Relaxed structures: Pt2GeSi

Films of Pt2GeSi with (100) faces were cut to different thicknesses. Each has the bulk's composition, and bare surfaces. Indices refer to the conventional cell of the ordered crystal (Pmn21). The in-plane lattice was held at the bulk's, and all atoms relaxed.

The (100) surface of Pt2GeSi (Pmn21), 3.6 Å film, relaxed in PBEsol (Quantum ESPRESSO):
8
Lattice="5.7013 0 0 0 5.9964 0 0 0 14.8134" pbc="T T F"
Ge 2.851 0 5.916
Si 0 2.998 6.214
Pt 1.433 1.499 7.406
Pt 4.268 1.499 7.406
Pt 1.433 4.497 7.407
Pt 4.268 4.497 7.407
Si 0 0 8.6
Ge 2.851 2.998 8.897

The (100) surface of Pt2GeSi (Pmn21), 5.4 Å film, relaxed in PBEsol (Quantum ESPRESSO):
12
Lattice="5.7013 0 0 0 5.9964 0 0 0 16.6268" pbc="T T F"
Ge 3.224 5.566 6.408
Si 0.377 3.371 6.642
Pt 1.341 1.202 6.686
Pt 4.277 1.805 6.691
Si 5.366 0.479 8.313
Ge 2.557 2.539 8.313
Pt 4.339 4.258 8.313
Pt 1.419 4.813 8.313
Pt 1.341 1.202 9.941
Pt 4.277 1.805 9.935
Si 0.377 3.371 9.984
Ge 3.224 5.566 10.219
